Computed properties of YRhZnCd3 (R3m)

This crystal was built from YIrZn4 (F-43m) by replacing Ir by Rh, then replacing 75% of the Zn by Cd in an ordered pattern.

We optimised the atoms and lattice with plane-wave PBEsol in VASP, keeping the symmetry. For comparison we relaxed it with the machine-learned potential PET-OMat-S, r2SCAN (GPAW) and SOGGA (VASP).

Computing times, on virtual CPUs of a shared Intel Xeon server
Method | k-points | One run
PBEsol (VASP) | 6×6×6 | not given
SOGGA (VASP) | 6×6×6 | not given
r2SCAN (GPAW) | 6×6×6 | 2.1 min on 6 CPUs
HSE06 (Quantum ESPRESSO) | 4×4×4 | not given
PET-OMat-S | n/a | under 1 s on 1 CPU
PBEsol+DMFT (w2dynamics) | 8×8×8 | not given
One run is the wall time to compute the 6-atom cell from scratch, at fixed geometry with those k-points, plus any analysis of its bands, orbitals and charges, which differs between methods. DMFT's k-points and times are for primitive cells, which can have fewer atoms, and one run covers its bands and all the iterations of its loop.

SOGGA is a GGA for solids, which keeps the gradient expansion to second order. SOGGA typically makes a semiconductor's gap 1.2 eV too narrow.

data_YRhZnCd3
_symmetry_space_group_name_H-M 'R3m'
_symmetry_Int_Tables_number 160
_cell_length_a 5.485
_cell_length_b 5.485
_cell_length_c 12.858
_cell_angle_alpha 90
_cell_angle_beta 90
_cell_angle_gamma 120
loop_
_atom_site_label
_atom_site_fract_x
_atom_site_fract_y
_atom_site_fract_z
Cd1 0.0028 0.5014 0.1246
Zn1 0 0 0.624
Y1 0 0 0.0014
Rh1 0 0 0.2508

At 0 K, PBEsol finds no imaginary vibration at the zone centre, though PET-OMat-S finds a vibration that is very soft or unstable. Its PBEsol energy of mixing from YRhZn4 and YRhCd4 in the F-43m structure is +28 meV/atom.

Property | PBEsol | PET-OMat-S | r2SCAN | SOGGA
Band gap (eV) | 0.11 | n/a | 0.12 | 0.14
Formation energy (eV/atom) | −0.230 | −0.216 | −0.280 | −0.229
Volume per atom (Å³) | 18.61 | 19.70 | 19.03 | 18.40
Bulk modulus (GPa) | 103 | 85 | 98 | 107
Shear modulus (GPa) | 23 | 25 | 44 | 50

In GPAW, PBEsol gives a shear modulus of 47 GPa. Dynamical mean-field theory (PBEsol+DMFT in w2dynamics; U = 4.5 eV and J = 0.67 eV on Rh d) describes the paramagnet at 600 K. Such results depend on U and J. The paramagnet is a semimetal, or has a gap too narrow to survive at this temperature. It has no large unscreened d moment.